Relaxed structures: YOs2Si2

One point defect at a time was put into YOs2Si2: Si vacancy; Os-on-Si antisite; Os interstitial. The perfect cell has 25 atoms. Its lattice was held, and the atoms relaxed.

YOs2Si2 (I4/mmm), relaxed in r2SCAN:
{"group": "I4/mmm", "cell": {"a": 4.168, "c": 9.606}, "sites": [["Os", "4d", 0, 0.5, 0.25], ["Si", "4e", 0, 0, 0.3701], ["Y", "2a", 0, 0, 0]]}

A neutral Si vacancy in YOs2Si2 (I4/mmm), 25-atom cell, relaxed in r2SCAN:
{"group": "I4", "cell": {"a": 9.32, "c": 9.606}, "sites": [["Os", "4b", 0, 0.5, 0.4513], ["Os", "8c", 0.0877, 0.1759, 0.9452], ["Os", "8c", 0.0977, 0.202, 0.4505], ["Si", "2a", 0, 0, 0.566], ["Si", "8c", 0.1015, 0.697, 0.0747], ["Si", "8c", 0.1089, 0.696, 0.3337], ["Y", "2a", 0, 0, 0.2067], ["Y", "8c", 0.107, 0.6953, 0.6954]]}

A neutral Si vacancy in YOs2Si2 (I4/mmm), 25-atom cell, relaxed in PBEsol:
{"group": "I4", "cell": {"a": 9.219, "c": 9.651}, "sites": [["Os", "4b", 0, 0.5, 0.4509], ["Os", "8c", 0.088, 0.1764, 0.9436], ["Os", "8c", 0.0977, 0.2013, 0.4513], ["Si", "2a", 0, 0, 0.5741], ["Si", "8c", 0.1014, 0.6977, 0.076], ["Si", "8c", 0.1083, 0.6968, 0.3316], ["Y", "2a", 0, 0, 0.2062], ["Y", "8c", 0.1072, 0.6939, 0.6953]]}

A neutral Os-on-Si antisite in YOs2Si2 (I4/mmm), 25-atom cell, relaxed in r2SCAN:
{"group": "I4", "cell": {"a": 9.32, "c": 9.606}, "sites": [["Os", "2a", 0, 0, 0.8162], ["Os", "4b", 0, 0.5, 0.4531], ["Os", "8c", 0.1, 0.2008, 0.9503], ["Os", "8c", 0.1023, 0.1996, 0.4489], ["Si", "2a", 0, 0, 0.5704], ["Si", "8c", 0.0978, 0.6995, 0.3302], ["Si", "8c", 0.1011, 0.6986, 0.074], ["Y", "2a", 0, 0, 0.1979], ["Y", "8c", 0.1005, 0.6975, 0.6989]]}

A neutral Os-on-Si antisite in YOs2Si2 (I4/mmm), 25-atom cell, relaxed in PBEsol:
{"group": "I4", "cell": {"a": 9.219, "c": 9.651}, "sites": [["Os", "2a", 0, 0, 0.8149], ["Os", "4b", 0, 0.5, 0.4531], ["Os", "8c", 0.0998, 0.2007, 0.9508], ["Os", "8c", 0.1025, 0.1996, 0.4486], ["Si", "2a", 0, 0, 0.5717], ["Si", "8c", 0.0978, 0.6991, 0.3275], ["Si", "8c", 0.1014, 0.6984, 0.0764], ["Y", "2a", 0, 0, 0.198], ["Y", "8c", 0.1, 0.6974, 0.699]]}

A neutral Os interstitial in YOs2Si2 (I4/mmm), 25-atom cell, relaxed in r2SCAN:
26
Lattice="-6.2523 -2.0841 4.8032 -2.0841 6.2523 -4.8032 2.0841 -6.2523 -4.8032" pbc="T T T"
Os -0.014 -2.071 -7.207
Os -2.123 -0.021 -7.033
Y -5.663 -2.247 -4.811
Y -2.098 -2.156 -4.811
Y -2.059 2.104 -4.811
Si -4.234 -0.015 -3.606
Si -4.167 4.287 -3.572
Si -4.134 -4.224 -3.495
Si -0.113 -4.15 -3.363
Os -2.123 -0.021 -2.59
Os -4.224 2.119 -2.573
Os -4.152 -2.091 -2.397
Os -0.014 -2.071 -2.416
Os -6.29 -0.041 -2.417
Os -2.14 -4.133 -2.247
Si -2.197 2.102 -1.457
Si -6.219 2.028 -1.325
Si -2.15 -6.267 -1.213
Si -6.231 -2.106 -1.219
Si -2.083 -1.965 -1.247
Y -4.243 -4.215 -0.008
Y -4.449 -0.031 -0.008
Os -1.828 0.367 -0.008
Si -6.231 -2.107 1.203
Os -4.152 -2.091 2.381
Os -6.29 -0.041 2.4

A neutral Os interstitial in YOs2Si2 (I4/mmm), 25-atom cell, relaxed in PBEsol:
26
Lattice="-6.1843 -2.0614 4.8255 -2.0614 6.1843 -4.8255 2.0614 -6.1843 -4.8255" pbc="T T T"
Os -0.01 -2.046 -7.25
Os -2.112 -0.012 -7.08
Y -5.557 -2.226 -4.834
Y -2.079 -2.107 -4.834
Y -2.04 2.08 -4.834
Si -4.192 -0.005 -3.642
Si -4.121 4.235 -3.612
Si -4.084 -4.196 -3.544
Si -0.129 -4.087 -3.441
Os -2.112 -0.012 -2.588
Os -4.179 2.098 -2.574
Os -4.107 -2.071 -2.41
Os -0.01 -2.046 -2.417
Os -6.234 -0.051 -2.446
Os -2.117 -4.086 -2.268
Si -2.19 2.097 -1.401
Si -6.145 1.988 -1.298
Si -2.13 -6.189 -1.2
Si -6.174 -2.083 -1.209
Si -2.06 -1.95 -1.23
Y -4.198 -4.163 -0.008
Y -4.387 -0.032 -0.008
Os -1.761 0.327 -0.008
Si -6.174 -2.083 1.193
Os -4.107 -2.071 2.393
Os -6.234 -0.051 2.429
